Relaxed structures: Co3Ni3P4

One point defect at a time was put into Co3Ni3P4: P vacancy (next to 4 Co and 3 Ni); Ni vacancy (11-fold site); P-on-Co antisite (site 2 of 2). The perfect cell has 30 atoms. Its lattice was held, and the atoms relaxed.

Co3Ni3P4 (Pmm2), relaxed in PBE:
{"group": "Pmm2", "cell": {"a": 3.165, "b": 6.395, "c": 5.838}, "sites": [["Co", "1b", 0, 0.5, 0.3693], ["Co", "2h", 0.5, 0.2455, 0.6326], ["Ni", "1a", 0, 0, 0.3639], ["Ni", "2g", 0, 0.2513, 0.9994], ["P", "1a", 0, 0, 0.7441], ["P", "1b", 0, 0.5, 0.7393], ["P", "2h", 0.5, 0.2591, 0.2597]]}

A neutral P vacancy (next to 4 Co and 3 Ni) in Co3Ni3P4 (Pmm2), 30-atom cell, relaxed in PBE:
{"group": "Pmm2", "cell": {"a": 6.395, "b": 9.496, "c": 5.838}, "sites": [["Co", "1c", 0.5, 0, 0.6284], ["Co", "2f", 0.2229, 0.5, 0.3633], ["Co", "2h", 0.5, 0.3495, 0.638], ["Co", "4i", 0.2768, 0.175, 0.3676], ["Ni", "1a", 0, 0, 0.6358], ["Ni", "2e", 0.235, 0, 0.009], ["Ni", "2g", 0, 0.3227, 0.6358], ["Ni", "4i", 0.2489, 0.3308, 0.9972], ["P", "1c", 0.5, 0, 0.2489], ["P", "2f", 0.2463, 0.5, 0.7411], ["P", "2g", 0, 0.3078, 0.2551], ["P", "2h", 0.5, 0.3449, 0.2606], ["P", "4i", 0.2616, 0.1605, 0.7415]]}

A neutral Ni vacancy (11-fold site) in Co3Ni3P4 (Pmm2), 30-atom cell, relaxed in PBE:
{"group": "Pmm2", "cell": {"a": 6.395, "b": 9.496, "c": 5.838}, "sites": [["Co", "1c", 0.5, 0, 0.6282], ["Co", "2f", 0.2451, 0.5, 0.3685], ["Co", "2h", 0.5, 0.3313, 0.6314], ["Co", "4i", 0.2418, 0.1647, 0.3674], ["Ni", "2e", 0.2502, 0, 0.9996], ["Ni", "2g", 0, 0.3275, 0.6369], ["Ni", "4i", 0.252, 0.334, 0.0003], ["P", "1a", 0, 0, 0.2622], ["P", "1c", 0.5, 0, 0.2595], ["P", "2f", 0.2574, 0.5, 0.7397], ["P", "2g", 0, 0.3332, 0.2559], ["P", "2h", 0.5, 0.333, 0.2609], ["P", "4i", 0.2595, 0.1658, 0.7394]]}

A neutral P-on-Co antisite (site 2 of 2) in Co3Ni3P4 (Pmm2), 30-atom cell, relaxed in PBE:
{"group": "Pmm2", "cell": {"a": 6.395, "b": 9.496, "c": 5.838}, "sites": [["Co", "2f", 0.2637, 0.5, 0.3528], ["Co", "2h", 0.5, 0.3312, 0.6237], ["Co", "4i", 0.22, 0.1789, 0.3602], ["Ni", "1a", 0, 0, 0.6383], ["Ni", "2e", 0.2537, 0, 0.0182], ["Ni", "2g", 0, 0.3542, 0.6327], ["Ni", "4i", 0.2547, 0.3355, 0.991], ["P", "1a", 0, 0, 0.2601], ["P", "1c", 0.5, 0, 0.309], ["P", "1c", 0.5, 0, 0.7393], ["P", "2f", 0.2718, 0.5, 0.7301], ["P", "2g", 0, 0.3477, 0.2437], ["P", "2h", 0.5, 0.3184, 0.2543], ["P", "4i", 0.2478, 0.1689, 0.7344]]}
